Crystal record: Ge2SSe (I41/amd)

Ge2SSe was modelled from Pb2SSe (I41/amd; itself made from PbSe by substitution) by replacing Pb by Ge.

Our DFT code relaxed the cell in r2SCAN, with our DFT code's soft PAW datasets, plane waves to 500 eV, Gaussian smearing of 0.02 eV. A copy was also relaxed with PBEsol (our DFT code), the machine-learned potential PET-MAD-S 1.6 and SCAN (VASP).

Computing times, on virtual CPUs of a shared AMD EPYC server
Method | k-points | One run
r2SCAN (our DFT code) | 6×6×6 | 35 s on 1 CPU
r2SCAN (VASP) | 6×6×6 | not given
PBEsol (our DFT code) | 6×6×6 | 17 s on 1 CPU
SCAN (VASP) | 6×6×6 | not given
B3PW91 (VASP) | 3×3×3 | not given
HSE06 (VASP) | 3×3×3 | not given
PET-MAD-S 1.6 | n/a | under 1 s on 1 CPU
One run is the wall time to compute the 8-atom cell from scratch, at fixed geometry with those k-points, plus any analysis of its bands, orbitals and charges, which differs between methods. Semilocal runs correct the energies, forces and stresses of B3PW91 (VASP) and HSE06 (VASP) for a coarse k-mesh, and a single run's time leaves them out.

A machine-learned potential finds that this structure, once disturbed, distorts and gains at least 34 meV per atom. The formation energy's elemental references include the S8 molecule.

Property | r2SCAN | PBEsol | PET-MAD-S 1.6 | SCAN
Formation energy (eV/atom) | −0.137 | −0.254 | −0.147 | −0.184
Volume per atom (Å³) | 20.91 | 20.28 | 21.19 | 20.90
Highest TO phonon at Γ (cm⁻¹) | 189 | 192 | 179 | n/a

It has no band gap in r2SCAN.

The polar vibrations of monochalcogenides of Ge, Sn or Pb are sensitive to the pseudopotential, the basis and, with a narrow gap or none, the k-mesh. Under one functional, two programs can differ on them by tens of cm⁻¹, and even on whether the cell is stable, so a difference between methods needn't come from the functional. At 0 K, r2SCAN finds it unstable, with imaginary vibration at the zone centre (down to 140i cm⁻¹).

The crystal is tetragonal (I41/amd). Its primitive cell in fractional coordinates:
a, b, c = 6.743, 6.743, 6.743 Å; α, β, γ = 131.73°, 131.73°, 70.65°
S 0.75 0.25 0.5
S 0 0 0
Se 0.25 0.75 0.5
Se 0.5 0.5 0
Ge 0.5066 0.0066 0.5
Ge 0.7566 0.7566 0
Ge 0.9934 0.4934 0.5
Ge 0.2434 0.2434 0

Ge has 3 S at 2.68 to 2.76 and 3 Se at 2.76 to 2.82 Å.